Relaxed structures: NaLiY2S4

In NaLiY2S4, every S atom was replaced by Se or Te. Each began in the structure of NaLiY2S4, and the atoms and the lattice relaxed within its symmetry.

NaLiY2S4 (Cm), relaxed in PBEsol (GPAW):
{"group": "Cm", "cell": {"a": 12.816, "b": 3.902, "c": 6.754, "beta": 100.7}, "sites": [["Li", "2a", 0.2431, 0.5, 0.762], ["Na", "2a", 0.4989, 0, 0.9914], ["S", "2a", 0.1275, 0.5, 0.3818], ["S", "2a", 0.1335, 0, 0.8667], ["S", "2a", 0.3714, 0.5, 0.14], ["S", "2a", 0.3761, 0, 0.6076], ["Y", "2a", 0.0015, 0, 0.5139], ["Y", "2a", 0.2479, 0, 0.2365]]}

NaLiY2S4 (Cm), relaxed in LDA (SIESTA):
{"group": "Cm", "cell": {"a": 12.679, "b": 3.867, "c": 6.67, "beta": 100.28}, "sites": [["Li", "2a", 0.2436, 0.5, 0.7577], ["Na", "2a", 0.0004, 0.5, 0.9924], ["S", "2a", 0.127, 0.5, 0.3823], ["S", "2a", 0.1337, 0, 0.8664], ["S", "2a", 0.3728, 0.5, 0.1384], ["S", "2a", 0.374, 0, 0.6116], ["Y", "2a", 0.0003, 0, 0.5151], ["Y", "2a", 0.2481, 0, 0.2361]]}

NaLiY2Se4 (Cm), relaxed in PBEsol (GPAW):
{"group": "Cm", "cell": {"a": 13.346, "b": 4.056, "c": 7.052, "beta": 100.72}, "sites": [["Li", "2a", 0.2436, 0.5, 0.7614], ["Na", "2a", 0.0007, 0.5, 0.9916], ["Se", "2a", 0.1274, 0.5, 0.3827], ["Se", "2a", 0.1335, 0, 0.8663], ["Se", "2a", 0.3723, 0.5, 0.1374], ["Se", "2a", 0.3741, 0, 0.6108], ["Y", "2a", 0.0004, 0, 0.5129], ["Y", "2a", 0.2479, 0, 0.2368]]}

NaLiY2Se4 (Cm), relaxed in LDA (SIESTA):
{"group": "Cm", "cell": {"a": 13.213, "b": 4.022, "c": 6.963, "beta": 100.34}, "sites": [["Li", "2a", 0.2439, 0.5, 0.7576], ["Na", "2a", 0.0018, 0.5, 0.9925], ["Se", "2a", 0.127, 0.5, 0.3826], ["Se", "2a", 0.1333, 0, 0.8665], ["Se", "2a", 0.3725, 0, 0.6146], ["Se", "2a", 0.3737, 0.5, 0.1354], ["Y", "2a", 0.2483, 0, 0.2365], ["Y", "2a", 0.4995, 0.5, 0.5142]]}

NaLiY2Te4 (Cm), relaxed in PBEsol (GPAW):
{"group": "Cm", "cell": {"a": 14.293, "b": 4.33, "c": 7.584, "beta": 100.8}, "sites": [["Li", "2a", 0.2457, 0.5, 0.7617], ["Na", "2a", 0.0032, 0.5, 0.9917], ["Te", "2a", 0.1272, 0.5, 0.3846], ["Te", "2a", 0.1337, 0, 0.8649], ["Te", "2a", 0.3715, 0, 0.6138], ["Te", "2a", 0.373, 0.5, 0.135], ["Y", "2a", 0.247, 0, 0.2375], ["Y", "2a", 0.4987, 0.5, 0.5108]]}

NaLiY2Te4 (Cm), relaxed in LDA (SIESTA):
{"group": "Cm", "cell": {"a": 14.155, "b": 4.295, "c": 7.491, "beta": 100.52}, "sites": [["Li", "2a", 0.2441, 0.5, 0.7591], ["Na", "2a", 0.0043, 0.5, 0.9925], ["Te", "2a", 0.127, 0.5, 0.3835], ["Te", "2a", 0.133, 0, 0.8659], ["Te", "2a", 0.3708, 0, 0.6173], ["Te", "2a", 0.3744, 0.5, 0.1324], ["Y", "2a", 0.2482, 0, 0.2379], ["Y", "2a", 0.498, 0.5, 0.5113]]}

NaLiY2Se4 (Cm), held on the lattice of NaLiY2S4, relaxed in r2SCAN (VASP):
{"group": "Cm", "cell": {"a": 12.977, "b": 3.946, "c": 6.805, "beta": 100.83}, "sites": [["Li", "2a", 0.246, 0.5, 0.759], ["Na", "2a", 0.0035, 0.5, 0.9943], ["Se", "2a", 0.127, 0.5, 0.3844], ["Se", "2a", 0.1332, 0, 0.8651], ["Se", "2a", 0.3696, 0, 0.6244], ["Se", "2a", 0.3749, 0.5, 0.1238], ["Y", "2a", 0.2487, 0, 0.237], ["Y", "2a", 0.4971, 0.5, 0.5121]]}

NaLiY2Se4 (Cm), held on the lattice of NaLiY2S4, relaxed in PBEsol (GPAW):
{"group": "Cm", "cell": {"a": 12.817, "b": 3.902, "c": 6.754, "beta": 100.7}, "sites": [["Li", "2a", 0.2477, 0.5, 0.7588], ["Na", "2a", 0.0051, 0.5, 0.9939], ["Se", "2a", 0.1267, 0.5, 0.3862], ["Se", "2a", 0.1344, 0, 0.863], ["Se", "2a", 0.3677, 0, 0.6255], ["Se", "2a", 0.3749, 0.5, 0.1238], ["Y", "2a", 0.2478, 0, 0.2369], ["Y", "2a", 0.4957, 0.5, 0.5118]]}

NaLiY2Se4 (Cm), held on the lattice of NaLiY2S4, relaxed in LDA (SIESTA):
{"group": "Cm", "cell": {"a": 12.678, "b": 3.866, "c": 6.671, "beta": 100.29}, "sites": [["Li", "2a", 0.2464, 0.5, 0.7573], ["Na", "2a", 0.0063, 0.5, 0.9942], ["Se", "2a", 0.1265, 0.5, 0.3855], ["Se", "2a", 0.134, 0, 0.8635], ["Se", "2a", 0.3667, 0, 0.6288], ["Se", "2a", 0.3764, 0.5, 0.1213], ["Y", "2a", 0.2488, 0, 0.2368], ["Y", "2a", 0.495, 0.5, 0.5126]]}
